Relaxed structures: BiSbSTe2

Sheets with different numbers of (0001) layers were taken from layered BiSbSTe2, stacked as in the bulk. Indices refer to the conventional cell of the ordered crystal (R3m). Each sheet stands free in vacuum, and its atoms and in-plane lattice relaxed.

BiSbSTe2 (R3m), relaxed in PBE+D3(BJ) (VASP):
{"group": "R3m", "cell": {"a": 4.194, "c": 58.189}, "sites": [["Bi", "3a", 0, 0, 0.3016], ["Bi", "3a", 0, 0, 0.8022], ["S", "3a", 0, 0, 0.3941], ["S", "3a", 0, 0, 0.4994], ["Sb", "3a", 0, 0, 0.1933], ["Sb", "3a", 0, 0, 0.7059], ["Te", "3a", 0, 0, 0.0054], ["Te", "3a", 0, 0, 0.1045], ["Te", "3a", 0, 0, 0.6034], ["Te", "3a", 0, 0, 0.8901]]}

A sheet of BiSbSTe2 (R3m), 1 layer, relaxed in PBE+D3(BJ) (VASP):
5
Lattice="4.1693 0 0 -2.0846 3.6107 0 0 0 20.2161" pbc="T T F"
Te 2.085 1.204 6.482
Bi 0 2.407 8.328
Te 0 0 10.475
Sb 2.085 1.204 12.494
S 0 2.407 13.732

A sheet of BiSbSTe2 (R3m), 2 layers, relaxed in PBE+D3(BJ) (VASP):
10
Lattice="4.1826 0 0 -2.0913 3.6222 0 0 0 29.6816" pbc="T T F"
Te 2.091 1.207 6.47
Bi 0 2.415 8.308
Te 0 0 10.452
Sb 2.091 1.207 12.451
S 0 2.415 13.699
Te 0 0 16.274
Bi 2.091 1.207 18.096
S 0 2.415 19.848
Sb 0 0 21.479
Te 2.091 1.207 23.22

A sheet of BiSbSTe2 (R3m), 3 layers, relaxed in PBE+D3(BJ) (VASP):
15
Lattice="4.1846 0 0 -2.0923 3.624 0 0 0 39.6127" pbc="T T F"
Te 2.092 1.208 6.456
Bi 0 2.416 8.293
Te 0 0 10.436
Sb 2.092 1.208 12.431
S 0 2.416 13.68
Te 0 0 16.247
Bi 2.092 1.208 18.065
S 0 2.416 19.816
Sb 0 0 21.438
Te 2.092 1.208 23.184
Te 0 2.416 25.938
Bi 0 0 27.789
Te 2.092 1.208 29.921
Sb 0 2.416 31.936
S 0 0 33.161
